Relaxed structures: Sc2SSe2

In Sc2SSe2, every Sc atom was replaced by Y or La. Each began in the structure of Sc2SSe2, and the atoms and the lattice relaxed within its symmetry.

Y2SSe2 (Immm), relaxed in PBEsol (VASP):
{"group": "Immm", "cell": {"a": 3.932, "b": 5.622, "c": 12.14}, "sites": [["S", "2b", 0, 0.5, 0.5], ["Se", "4j", 0, 0.5, 0.1771], ["Y", "4i", 0, 0, 0.1568]]}

La2SSe2 (Immm), relaxed in PBEsol (VASP):
{"group": "Immm", "cell": {"a": 4.214, "b": 5.819, "c": 13.299}, "sites": [["La", "4i", 0, 0, 0.1518], ["S", "2b", 0, 0.5, 0.5], ["Se", "4j", 0, 0.5, 0.1923]]}

Y2SSe2 (Immm), held on the lattice of Sc2SSe2, relaxed in r2SCAN (VASP):
{"group": "Immm", "cell": {"a": 3.738, "b": 5.403, "c": 11.525}, "sites": [["S", "2b", 0, 0.5, 0.5], ["Se", "4j", 0, 0.5, 0.1597], ["Y", "4i", 0, 0, 0.1616]]}

Y2SSe2 (Immm), held on the lattice of Sc2SSe2, relaxed in PBEsol (VASP):
{"group": "Immm", "cell": {"a": 3.685, "b": 5.35, "c": 11.304}, "sites": [["S", "2b", 0, 0.5, 0.5], ["Se", "4j", 0, 0.5, 0.1543], ["Y", "4i", 0, 0, 0.1638]]}
